Relaxed structures: Hf2Ti2O

In Hf2Ti2O, every O atom was replaced by C, P or As. Each began in the structure of Hf2Ti2O, and the atoms and the lattice relaxed within its symmetry.

Hf2Ti2O (P-3m1), relaxed in LAK (VASP):
{"group": "P-3m1", "cell": {"a": 3.137, "c": 9.97}, "sites": [["Hf", "2d", "1/3", "2/3", 0.1478], ["O", "1a", 0, 0, 0], ["Ti", "2d", "1/3", "2/3", 0.6195]]}

Hf2Ti2O (P-3m1), relaxed in HSEsol (our DFT code):
{"group": "P-3m1", "cell": {"a": 3.087, "c": 9.712}, "sites": [["Hf", "2d", "1/3", "2/3", 0.1473], ["O", "1a", 0, 0, 0], ["Ti", "2d", "1/3", "2/3", 0.618]]}

Hf2Ti2C (P-3m1), relaxed in PBEsol (our DFT code):
{"group": "P-3m1", "cell": {"a": 3.142, "c": 9.694}, "sites": [["C", "1a", 0, 0, 0], ["Hf", "2d", "1/3", "2/3", 0.1347], ["Ti", "2d", "1/3", "2/3", 0.6092]]}

Hf2Ti2C (P-3m1), relaxed in LAK (VASP):
{"group": "P-3m1", "cell": {"a": 3.197, "c": 9.95}, "sites": [["C", "1a", 0, 0, 0], ["Hf", "2d", "1/3", "2/3", 0.1315], ["Ti", "2d", "1/3", "2/3", 0.6114]]}

Hf2Ti2C (P-3m1), relaxed in HSE06 (our DFT code):
{"group": "P-3m1", "cell": {"a": 3.166, "c": 9.837}, "sites": [["C", "1a", 0, 0, 0], ["Hf", "2d", "1/3", "2/3", 0.1328], ["Ti", "2d", "1/3", "2/3", 0.6093]]}

Hf2Ti2C (P-3m1), relaxed in HSEsol (our DFT code):
{"group": "P-3m1", "cell": {"a": 3.141, "c": 9.75}, "sites": [["C", "1a", 0, 0, 0], ["Hf", "2d", "1/3", "2/3", 0.1334], ["Ti", "2d", "1/3", "2/3", 0.609]]}

Hf2Ti2P (P-3m1), relaxed in PBEsol (our DFT code):
{"group": "P-3m1", "cell": {"a": 3.295, "c": 9.876}, "sites": [["Hf", "2d", "1/3", "2/3", 0.1695], ["P", "1a", 0, 0, 0], ["Ti", "2d", "1/3", "2/3", 0.6032]]}

Hf2Ti2P (P-3m1), relaxed in LAK (VASP):
{"group": "P-3m1", "cell": {"a": 3.348, "c": 10.229}, "sites": [["Hf", "2d", "1/3", "2/3", 0.1659], ["P", "1a", 0, 0, 0], ["Ti", "2d", "1/3", "2/3", 0.6073]]}

Hf2Ti2P (P-3m1), relaxed in HSE06 (our DFT code):
{"group": "P-3m1", "cell": {"a": 3.308, "c": 10.115}, "sites": [["Hf", "2d", "1/3", "2/3", 0.1681], ["P", "1a", 0, 0, 0], ["Ti", "2d", "1/3", "2/3", 0.6063]]}

Hf2Ti2P (P-3m1), relaxed in HSEsol (our DFT code):
{"group": "P-3m1", "cell": {"a": 3.282, "c": 10.0}, "sites": [["Hf", "2d", "1/3", "2/3", 0.1687], ["P", "1a", 0, 0, 0], ["Ti", "2d", "1/3", "2/3", 0.6055]]}

Hf2Ti2As (P-3m1), relaxed in PBEsol (our DFT code):
{"group": "P-3m1", "cell": {"a": 3.304, "c": 10.137}, "sites": [["As", "1a", 0, 0, 0], ["Hf", "2d", "1/3", "2/3", 0.1815], ["Ti", "2d", "1/3", "2/3", 0.6016]]}

Hf2Ti2As (P-3m1), relaxed in LAK (VASP):
{"group": "P-3m1", "cell": {"a": 3.364, "c": 10.472}, "sites": [["As", "1a", 0, 0, 0], ["Hf", "2d", "1/3", "2/3", 0.1774], ["Ti", "2d", "1/3", "2/3", 0.6047]]}

Hf2Ti2As (P-3m1), relaxed in HSE06 (our DFT code):
{"group": "P-3m1", "cell": {"a": 3.326, "c": 10.347}, "sites": [["As", "1a", 0, 0, 0], ["Hf", "2d", "1/3", "2/3", 0.1787], ["Ti", "2d", "1/3", "2/3", 0.6044]]}

Hf2Ti2As (P-3m1), relaxed in HSEsol (our DFT code):
{"group": "P-3m1", "cell": {"a": 3.298, "c": 10.234}, "sites": [["As", "1a", 0, 0, 0], ["Hf", "2d", "1/3", "2/3", 0.1792], ["Ti", "2d", "1/3", "2/3", 0.6037]]}

Hf2Ti2C (P-3m1), held on the lattice of Hf2Ti2O, relaxed in r2SCAN (our DFT code):
{"group": "P-3m1", "cell": {"a": 3.107, "c": 9.828}, "sites": [["C", "1a", 0, 0, 0], ["Hf", "2d", "1/3", "2/3", 0.1345], ["Ti", "2d", "1/3", "2/3", 0.6103]]}

Hf2Ti2C (P-3m1), held on the lattice of Hf2Ti2O, relaxed in PBEsol (our DFT code):
{"group": "P-3m1", "cell": {"a": 3.094, "c": 9.687}, "sites": [["C", "1a", 0, 0, 0], ["Hf", "2d", "1/3", "2/3", 0.1357], ["Ti", "2d", "1/3", "2/3", 0.6093]]}

Hf2Ti2C (P-3m1), held on the lattice of Hf2Ti2O, relaxed in LAK (VASP):
{"group": "P-3m1", "cell": {"a": 3.137, "c": 9.971}, "sites": [["C", "1a", 0, 0, 0], ["Hf", "2d", "1/3", "2/3", 0.1325], ["Ti", "2d", "1/3", "2/3", 0.6114]]}

Hf2Ti2C (P-3m1), held on the lattice of Hf2Ti2O, relaxed in HSE06 (our DFT code):
{"group": "P-3m1", "cell": {"a": 3.109, "c": 9.815}, "sites": [["C", "1a", 0, 0, 0], ["Hf", "2d", "1/3", "2/3", 0.134], ["Ti", "2d", "1/3", "2/3", 0.6094]]}

Hf2Ti2C (P-3m1), held on the lattice of Hf2Ti2O, relaxed in HSEsol (our DFT code):
{"group": "P-3m1", "cell": {"a": 3.087, "c": 9.713}, "sites": [["C", "1a", 0, 0, 0], ["Hf", "2d", "1/3", "2/3", 0.1348], ["Ti", "2d", "1/3", "2/3", 0.6091]]}
